Relaxed structures: TaW

Films of TaW with (100) faces were cut to different thicknesses. Each has the bulk's composition, and bare surfaces. The in-plane lattice was held at the bulk's, and all atoms relaxed.

The (100) surface of TaW (Cmmm), 6.4 Å film, relaxed in PBEsol (VASP):
8
Lattice="4.5078 0 0 0 4.5728 0 0 0 17.8087" pbc="T T F"
Ta 0 2.286 6.554
W 2.254 0 6.725
W 2.254 2.286 8.02
Ta 0 0 8.086
Ta 0 2.286 9.722
W 2.254 0 9.788
W 2.254 2.286 11.084
Ta 0 0 11.254

The (100) surface of TaW (Cmmm), 9.6 Å film, relaxed in PBEsol (VASP):
12
Lattice="4.5078 0 0 0 4.5728 0 0 0 21.0144" pbc="T T F"
Ta 0 2.286 6.559
W 2.254 0 6.733
Ta 0 0 8.088
W 2.254 2.286 8.063
W 2.254 0 9.709
Ta 0 2.286 9.667
Ta 0 0 11.348
W 2.254 2.286 11.305
Ta 0 2.286 12.926
W 2.254 0 12.951
W 2.254 2.286 14.282
Ta 0 0 14.455
